KVCl6 (R-3)

This crystal was derived from RbNbCl6 (R-3) by replacing Nb by V, then replacing Rb by K.

Method
Structure relaxed by r2SCAN in our DFT code. Also run on that structure: the hybrid HSE06 (our DFT code). Relaxed separately: PBEsol (our DFT code) and the machine-learned potential PET-OMAD-S.

Computing times, on virtual CPUs of a shared AMD EPYC server
Method | k-points | One run
r2SCAN (our DFT code) | 5×5×5 | 33 s on 1 CPU
PBEsol (our DFT code) | 5×5×5 | 20 s on 1 CPU
rSCAN (GPAW) | 5×5×5 | not given
DD-PBE0 (VASP) | 3×3×3 | not given
HSE06 (our DFT code) | 3×3×3 | 34 s on 1 CPU
PET-OMAD-S | n/a | under 1 s on 1 CPU
One run is the wall time to compute the 8-atom cell from scratch, at fixed geometry with those k-points, plus any analysis of its bands, orbitals and charges, which differs between methods. One run of DD-PBE0 (VASP) leaves out the run for its permittivity.

Structure
The crystal is trigonal (R-3). Its primitive cell in POSCAR format:
KVCl6
1.0
4.6288 2.6724 2.7492
-4.6288 2.6724 2.7492
0 -5.3449 2.7492
Cl K V
6 1 1
Direct
0.2844 0.5621 0.1758
0.7156 0.4379 0.8242
0.5621 0.1758 0.2844
0.4379 0.8242 0.7156
0.1758 0.2844 0.5621
0.8242 0.7156 0.4379
0 0 0
0.5 0.5 0.5

Stability
At 0 K, r2SCAN finds no imaginary vibration at the zone centre.

Properties
Property | r2SCAN | HSE06 | PBEsol | PET-OMAD-S
Band gap (eV) | 1.12 | 1.99 | 0.91 | n/a
Formation energy (eV/atom) | −1.465 | n/a | −1.297 | −1.278
Volume per atom (Å³) | 25.51 | n/a | 24.53 | 24.26
Bulk modulus (GPa) | n/a | n/a | 12 | 12
Shear modulus (GPa) | n/a | n/a | 5 | 5
Debye temperature from elasticity (K) | n/a | n/a | 158 | 165
Highest TO phonon at Γ (cm⁻¹) | 349 | n/a | 344 | 344

In r2SCAN the valence edge is mainly Cl p; the conduction edge is mainly V d. AM05 in the program Quantum ESPRESSO disagrees on the volume per atom, giving 31.56 Å³. Local-orbital LDA in the program CP2K disagrees on the Debye temperature from elasticity, giving 226 K.